Relaxed structures: Ga5N3P2

In Ga5N3P2, one Ga atom in 15 (site 3 of 5) was replaced by Mg, Zn or Eu. All runs used one cell of 30 atoms, in which the atoms and the lattice relaxed.

Ga5N3P2 (R3m), relaxed in PBEsol:
{"group": "R3m", "cell": {"a": 3.435, "c": 42.783}, "sites": [["Ga", "3a", 0, 0, 0.0037], ["Ga", "3a", 0, 0, 0.1993], ["Ga", "3a", 0, 0, 0.3958], ["Ga", "3a", 0, 0, 0.6115], ["Ga", "3a", 0, 0, 0.7878], ["N", "3a", 0, 0, 0.3503], ["N", "3a", 0, 0, 0.7424], ["N", "3a", 0, 0, 0.958], ["P", "3a", 0, 0, 0.1454], ["P", "3a", 0, 0, 0.5565]]}

Mg substituting for Ga (site 3 of 5) in Ga5N3P2 (R3m), 1 in 15, relaxed in PBEsol:
30
Lattice="0 5.8904 -0.0003 -5.101 2.9452 -0.0001 0 -1.9642 14.489" pbc="T T T"
Ga -5.095 2.949 0.147
Ga -1.707 2.949 0.147
Ga -3.401 5.883 0.149
N -3.401 1.939 0.712
N -0.022 1.975 0.712
N -1.679 4.921 0.712
Ga -3.401 1.962 2.668
Ga -0.001 1.964 2.668
Ga -1.699 4.909 2.668
N -3.401 3.927 3.065
N -1.701 0.982 3.32
N 0 3.927 3.32
Mg -3.401 3.926 5.021
Ga -1.701 0.982 5.295
Ga 0 3.927 5.295
P -5.059 2.97 6.399
P -1.742 2.97 6.399
P -3.401 5.841 6.398
Ga -0.019 -0.01 8.681
Ga -1.681 2.935 8.681
Ga -3.401 5.907 8.681
P -3.401 1.978 9.746
P -5.088 4.9 9.753
P -1.713 4.9 9.753
Ga -3.401 1.964 12.098
Ga -5.1 4.907 12.109
Ga -1.702 4.907 12.109
N -1.705 0.984 12.674
N -3.401 3.921 12.678
N -5.096 6.874 12.673

Mg substituting for Ga (site 3 of 5) in Ga5N3P2 (R3m), 1 in 15, relaxed in r2SCAN:
30
Lattice="0 5.9134 0.0001 -5.1213 2.9567 0.0001 0 -1.9709 14.448" pbc="T T T"
Ga -5.117 2.959 0.145
Ga -1.712 2.959 0.145
Ga -3.414 5.908 0.147
N -3.414 1.948 0.712
N -0.02 1.983 0.712
N -1.687 4.939 0.712
Ga -3.414 1.975 2.665
Ga -5.118 4.926 2.666
Ga -1.71 4.926 2.666
N -3.414 3.942 3.079
N -1.707 0.986 3.311
N 0 3.942 3.311
Mg -3.414 3.942 5.037
Ga -1.707 0.986 5.285
Ga 0 3.942 5.285
P -5.095 2.973 6.375
P -1.734 2.973 6.375
P -3.414 5.882 6.375
Ga -0.015 -0.007 8.66
Ga -1.692 2.949 8.661
Ga -3.414 5.928 8.66
P -3.414 1.983 9.706
P -5.111 4.922 9.712
P -1.718 4.922 9.712
Ga -3.414 1.973 12.056
Ga -5.12 4.927 12.065
Ga -1.709 4.927 12.065
N -1.711 0.988 12.636
N -3.414 3.937 12.64
N -5.117 6.901 12.636

Zn substituting for Ga (site 3 of 5) in Ga5N3P2 (R3m), 1 in 15, relaxed in PBEsol:
30
Lattice="0 5.8918 0 -5.1026 2.9459 0 0 -1.964 14.3664" pbc="T T T"
Ga -5.1 2.947 0.16
Ga -1.703 2.947 0.16
Ga -3.402 5.889 0.16
N -3.402 1.952 0.725
N -0.01 1.97 0.725
N -1.691 4.916 0.725
Ga -3.402 1.972 2.684
Ga -5.095 4.906 2.684
Ga -1.708 4.906 2.684
N -3.402 3.928 3.16
N -1.701 0.982 3.284
N 0 3.928 3.284
Zn -3.402 3.928 5.091
Ga -1.701 0.982 5.234
Ga 0 3.928 5.234
P -5.049 2.977 6.284
P -1.755 2.977 6.284
P -3.402 5.829 6.284
Ga -0.007 -0.003 8.571
Ga -1.694 2.943 8.571
Ga -3.402 5.897 8.571
P -3.402 1.969 9.639
P -5.098 4.907 9.643
P -1.705 4.907 9.643
Ga -3.402 1.964 11.993
Ga 0 1.964 11.997
Ga -1.701 4.91 11.997
N -1.703 0.983 12.566
N -3.402 3.925 12.566
N -5.1 6.875 12.566

Zn substituting for Ga (site 3 of 5) in Ga5N3P2 (R3m), 1 in 15, relaxed in r2SCAN:
30
Lattice="0 5.9118 0 -5.1196 2.9559 0 0 -1.9706 14.338" pbc="T T T"
Ga -5.118 2.957 0.158
Ga -1.708 2.957 0.158
Ga -3.413 5.91 0.159
N -3.413 1.959 0.724
N -0.01 1.976 0.724
N -1.696 4.932 0.724
Ga -3.413 1.983 2.681
Ga -5.109 4.92 2.681
Ga -1.717 4.92 2.681
N -3.413 3.941 3.159
N -1.707 0.985 3.279
N 0 3.941 3.279
Zn -3.413 3.941 5.106
Ga -1.707 0.985 5.229
Ga 0 3.941 5.229
P -5.077 2.981 6.27
P -1.749 2.981 6.27
P -3.413 5.862 6.27
Ga -0.006 -0.003 8.561
Ga -1.701 2.953 8.561
Ga -3.413 5.917 8.561
P -3.413 1.975 9.61
P -5.116 4.924 9.613
P -1.71 4.924 9.613
Ga -3.413 1.971 11.961
Ga 0 1.97 11.965
Ga -1.707 4.926 11.965
N -1.709 0.986 12.539
N -3.413 3.939 12.54
N -5.118 6.898 12.539

Eu substituting for Ga (site 3 of 5) in Ga5N3P2 (R3m), 1 in 15, spin-polarized, relaxed in PBEsol (doubtful: the cell's symmetry or starting geometry may have kept it from a lower structure):
30
Lattice="0 5.8656 0.0003 -5.0818 2.9328 0.0002 0 -1.9542 14.8556" pbc="T T T"
Ga -5.061 2.944 0.111
Ga -1.714 2.944 0.111
Ga -3.388 5.841 0.119
N -3.388 1.899 0.671
N -0.051 1.983 0.671
N -1.643 4.916 0.671
Ga -3.388 1.933 2.629
Ga -0.021 1.967 2.629
Ga -1.673 4.9 2.629
N -3.388 3.913 2.797
N -1.694 0.978 3.396
N 0 3.91 3.396
Eu -3.388 3.905 5.043
Ga -1.696 0.982 5.449
Ga -5.08 6.848 5.449
P -5.053 2.958 6.712
P -1.723 2.958 6.712
P -3.388 5.826 6.707
Ga -0.054 -0.026 8.994
Ga -1.64 2.907 8.994
Ga -3.388 5.914 8.99
P -3.388 1.995 10.059
P -5.045 4.867 10.082
P -1.73 4.867 10.082
Ga -3.388 1.961 12.415
Ga -5.077 4.885 12.445
Ga -1.699 4.885 12.445
N -1.705 0.984 12.996
N -3.388 3.897 13.012
N -5.071 6.85 12.997

Eu substituting for Ga (site 3 of 5) in Ga5N3P2 (R3m), 1 in 15, spin-polarized, relaxed in r2SCAN (doubtful: this method may have relaxed the cell to another structure than the given one):
30
Lattice="0 5.8768 -0.0519 -5.1471 2.9384 -0.0259 0 -2.0902 14.7787" pbc="T T T"
Ga -0.005 0.072 0.104
Ga -1.711 3.01 0.078
Ga -3.431 5.886 0.056
N -3.431 1.965 0.617
N -1.669 4.984 0.645
N -0.046 2.045 0.671
Ga -3.431 1.995 2.528
Ga -5.145 4.994 2.616
Ga -1.718 4.994 2.616
N -3.431 4.037 2.836
N -1.694 1.076 3.386
N -0.021 4.014 3.36
Eu -3.431 3.347 4.994
Ga -1.696 0.912 5.445
Ga -0.02 3.85 5.419
P -3.431 5.631 6.348
P -1.634 2.888 6.739
P -0.082 -0.05 6.765
Ga -3.431 5.738 8.689
Ga -0.059 -0.152 9.039
Ga -1.657 2.787 9.013
P -3.431 1.783 9.911
P -5.054 4.793 9.963
P -1.808 4.793 9.963
Ga -3.431 1.834 12.285
Ga -5.131 4.787 12.307
Ga -1.732 4.787 12.307
N -5.144 6.763 12.846
N -1.719 0.886 12.898
N -3.431 3.784 12.883
